Relaxed structures: HfO2

The amount of Zr in HfO2 was varied, by putting it in place of one Hf atom in cells of 24 and 12 atoms. In each cell the atoms and the lattice relaxed.

Zr substituting for Hf in HfO2 (P21/c), 12.5% Zr, relaxed in PBEsol (VASP):
24
Lattice="4.2075 0.0002 5.1756 -5.082 5.1629 0.0005 -5.0856 -5.1664 0.0031" pbc="T T T"
O -7.374 1.334 0.101
O -2.286 1.325 0.111
O -5.584 -0.844 0.831
O -0.497 -0.844 0.82
Hf -8.94 0.22 1.076
Hf -3.857 0.217 1.081
Hf -1.663 -2.361 1.512
Hf -1.669 2.805 1.515
O -5.028 -3.427 1.754
O -5.015 1.744 1.762
O -3.22 -1.24 2.485
O -3.239 3.916 2.49
O -2.721 -3.923 2.682
O -2.728 1.251 2.694
O -0.944 -1.748 3.416
O -0.953 3.422 3.409
Zr -4.299 -2.806 3.672
Hf -4.294 2.361 3.666
Hf -2.105 -0.223 4.104
Hf 2.976 -0.217 4.102
O -5.456 0.832 4.349
O -0.376 0.824 4.354
O -3.662 -1.326 5.088
O 1.414 -1.334 5.077

Zr substituting for Hf in HfO2 (P21/c), 25% Zr, relaxed in PBEsol (VASP):
12
Lattice="5.0906 0.0037 -0.0014 0.0037 5.1716 -0.0026 -0.877 -0.0033 5.184" pbc="T T T"
O 2.801 1.333 0.108
O 4.6 4.325 0.819
Hf 1.229 0.221 1.079
Hf 3.425 2.814 1.512
O 0.06 1.741 1.752
O 1.862 3.934 2.485
O 2.367 1.25 2.687
O 4.137 3.428 3.409
Zr 0.787 2.364 3.674
Hf 2.983 4.954 4.106
O -0.375 0.822 4.357
O 1.429 3.846 5.09
